Relaxed structures: Cu2InAlSe4

A uniaxial stress strained Cu2InAlSe4 along [100]. Positive strain is tensile. The atoms and the rest of the lattice relaxed, so that the only stress is the imposed one.

Cu2InAlSe4 (I-4), -3% uniaxial strain along [100], relaxed in PBEsol (VASP):
{"group": "C2", "cell": {"a": 7.934, "b": 11.462, "c": 5.493, "beta": 133.79}, "sites": [["Al", "2b", 0, 0.2497, 0.5], ["Cu", "2a", 0, 0.9997, 0], ["Cu", "2b", 0, 0.7502, 0.5], ["In", "2a", 0, 0.5005, 0], ["Se", "4c", 0.2332, 0.8683, 0.9992], ["Se", "4c", 0.2348, 0.1316, 0.4651]]}

Cu2InAlSe4 (I-4), -1.5% uniaxial strain along [100], relaxed in PBEsol (VASP):
{"group": "C2", "cell": {"a": 7.971, "b": 11.391, "c": 5.578, "beta": 134.4}, "sites": [["Al", "2b", 0, 0.2499, 0.5], ["Cu", "2a", 0, 0.9998, 0], ["Cu", "2b", 0, 0.7501, 0.5], ["In", "2a", 0, 0.5003, 0], ["Se", "4c", 0.2328, 0.8683, 0.9986], ["Se", "4c", 0.2345, 0.1317, 0.4658]]}

Cu2InAlSe4 (I-4), +1.5% uniaxial strain along [100], relaxed in PBEsol (VASP):
{"group": "C2", "cell": {"a": 8.046, "b": 11.252, "c": 5.631, "beta": 134.41}, "sites": [["Al", "2b", 0, 0.7502, 0.5], ["Cu", "2a", 0, 0.0002, 0], ["Cu", "2b", 0, 0.2498, 0.5], ["In", "2a", 0, 0.4996, 0], ["Se", "4c", 0.2334, 0.1318, 0.9992], ["Se", "4c", 0.2345, 0.8683, 0.4663]]}

Cu2InAlSe4 (I-4), +3% uniaxial strain along [100], relaxed in PBEsol (VASP):
{"group": "C2", "cell": {"a": 8.085, "b": 11.185, "c": 5.601, "beta": 133.83}, "sites": [["Al", "2b", 0, 0.7504, 0.5], ["Cu", "2a", 0, 0.0005, 0], ["Cu", "2b", 0, 0.2497, 0.5], ["In", "2a", 0, 0.4992, 0], ["Se", "4c", 0.2345, 0.1319, 0.0004], ["Se", "4c", 0.2345, 0.8682, 0.4658]]}

Cu2InAlSe4 (I-4), +3% uniaxial strain along [100], other dimensions held, relaxed in PBEsol (VASP):
{"group": "C2", "cell": {"a": 8.129, "b": 11.321, "c": 5.663, "beta": 134.15}, "sites": [["Al", "2b", 0, 0.2497, 0.5], ["Cu", "2a", 0, 0.9996, 0], ["Cu", "2b", 0, 0.7502, 0.5], ["In", "2a", 0, 0.5005, 0], ["Se", "4c", 0.2345, 0.1317, 0.0021], ["Se", "4c", 0.2346, 0.8682, 0.4687]]}
